Relaxed structures: GaN

One point defect at a time was put into strained GaN: Ga interstitial; F interstitial; H interstitial. The perfect cell has 36 atoms. Its lattice was held, and the atoms relaxed.

GaN (P63mc), under +1% of biaxial strain in the (0001) plane, relaxed in PBEsol (VASP):
{"group": "P6_3mc", "cell": {"a": 3.213, "c": 5.159}, "sites": [["Ga", "2b", "1/3", "2/3", 0.498], ["N", "2b", "1/3", "2/3", 0.877]]}

A neutral Ga interstitial in GaN (P63mc), under +1% of biaxial strain in the (0001) plane, 36-atom cell, relaxed in PBEsol (VASP):
37
Lattice="4.8199 2.7828 5.1589 0 5.5656 -5.1589 -4.8199 2.7828 5.1589" pbc="T T T"
N -1.57 6.516 -3.269
N 0.008 3.694 -3.215
N 1.531 4.767 -0.877
N -1.641 4.65 -0.675
N -3.222 7.388 -0.675
N 0.091 1.91 -0.582
N 0.024 7.437 -0.637
N 3.241 7.343 -0.439
Ga 0.003 3.785 -0.15
Ga -1.592 6.504 -0.063
Ga 1.594 6.468 -0.005
Ga 2.063 3.048 1.318
N 1.7 1.057 1.882
N -3.226 3.728 1.944
N 0.157 3.73 1.882
N -1.583 6.509 1.895
N 1.626 6.52 1.937
N 0.031 9.282 1.937
Ga -1.564 4.606 2.397
Ga -3.221 7.477 2.397
Ga 0.033 7.442 2.502
Ga 3.234 7.461 2.516
Ga -0.026 1.842 2.587
N 3.195 3.702 2.75
Ga 1.552 4.864 2.853
N -1.534 4.511 4.282
N 0.009 7.428 4.454
N 1.551 4.704 4.719
Ga -1.637 6.478 4.665
Ga -3.149 3.679 5.008
Ga 3.249 3.733 5.027
Ga -0.03 3.715 5.154
Ga 1.574 6.554 5.192
Ga 0.034 9.22 5.192
Ga 1.65 4.639 7.675
Ga 0.035 7.443 7.789
Ga -1.44 4.481 8.012

A neutral F interstitial in GaN (P63mc), under +1% of biaxial strain in the (0001) plane, 36-atom cell, relaxed in PBEsol (VASP):
{"group": "R3m", "cell": {"a": 9.64, "c": 15.477}, "sites": [["F", "3a", 0, 0, 0.7886], ["Ga", "9b", 0.1088, 0.2176, 0.3376], ["Ga", "9b", 0.1088, 0.5544, 0.6743], ["Ga", "9b", 0.1104, 0.2209, 0.6731], ["Ga", "9b", 0.2204, 0.1102, 0.8392], ["Ga", "9b", 0.2215, 0.1108, 0.1726], ["Ga", "9b", 0.2216, 0.1108, 0.5069], ["N", "9b", 0.1022, 0.5511, 0.5505], ["N", "9b", 0.1104, 0.2209, 0.2115], ["N", "9b", 0.111, 0.222, 0.5467], ["N", "9b", 0.2163, 0.4326, 0.3757], ["N", "9b", 0.2202, 0.1101, 0.3809], ["N", "9b", 0.222, 0.444, 0.7134]]}

A neutral H interstitial in GaN (P63mc), under +1% of biaxial strain in the (0001) plane, 36-atom cell, relaxed in PBEsol (VASP):
{"group": "R3m", "cell": {"a": 9.64, "c": 15.477}, "sites": [["Ga", "3a", 0, 0, 0.1526], ["Ga", "3a", 0, 0, 0.4461], ["Ga", "3a", 0, 0, 0.7785], ["Ga", "9b", 0.1026, 0.5513, 0.9518], ["Ga", "9b", 0.1043, 0.5522, 0.6087], ["Ga", "9b", 0.111, 0.2221, 0.612], ["Ga", "18c", 0.0011, 0.3344, 0.7797], ["H", "3a", 0, 0, 0.0338], ["N", "3a", 0, 0, 0.3167], ["N", "3a", 0, 0, 0.6523], ["N", "3a", 0, 0, 0.9672], ["N", "9b", 0.1049, 0.5525, 0.8248], ["N", "9b", 0.1098, 0.5549, 0.4841], ["N", "9b", 0.1107, 0.5554, 0.152], ["N", "18c", 0.0033, 0.3355, 0.6541]]}
